Relaxed structures: LaFeO3

In LaFeO3, every La atom was replaced by Y or Ce. Each began in the structure of LaFeO3, and the atoms and the lattice relaxed within its symmetry.

LaFeO3 (R-3c), spin-polarized, relaxed in LDA (VASP) (doubtful):
{"group": "R-3c", "cell": {"a": 5.363, "c": 12.95}, "sites": [["Fe", "6b", 0, 0, 0], ["La", "6a", 0, 0, 0.25], ["O", "18e", 0, 0.4582, 0.25]]}

YFeO3 (R-3c), spin-polarized, unstable to distortion according to a learned potential, relaxed in PBEsol (our DFT code) (doubtful):
{"group": "R-3c", "cell": {"a": 5.366, "c": 12.451}, "sites": [["Fe", "6b", 0, 0, 0], ["O", "18e", 0, 0.4149, 0.25], ["Y", "6a", 0, 0, 0.25]]}

YFeO3 (R-3c), held on the lattice of LaFeO3, spin-polarized, relaxed in r2SCAN (our DFT code):
{"group": "R-3c", "cell": {"a": 5.611, "c": 13.441}, "sites": [["Fe", "6b", 0, 0, 0], ["O", "18e", 0, 0.3969, 0.25], ["Y", "6a", 0, 0, 0.25]]}

YFeO3 (R-3c), held on the lattice of LaFeO3, spin-polarized, relaxed in PBEsol (our DFT code) (doubtful):
{"group": "R-3c", "cell": {"a": 5.432, "c": 13.09}, "sites": [["Fe", "6b", 0, 0, 0], ["O", "18e", 0, 0.4122, 0.25], ["Y", "6a", 0, 0, 0.25]]}

YFeO3 (R-3c), held on the lattice of LaFeO3, spin-polarized, relaxed in LDA (VASP) (doubtful):
{"group": "R-3c", "cell": {"a": 5.364, "c": 12.949}, "sites": [["Fe", "6b", 0, 0, 0], ["O", "18e", 0, 0.4154, 0.25], ["Y", "6a", 0, 0, 0.25]]}
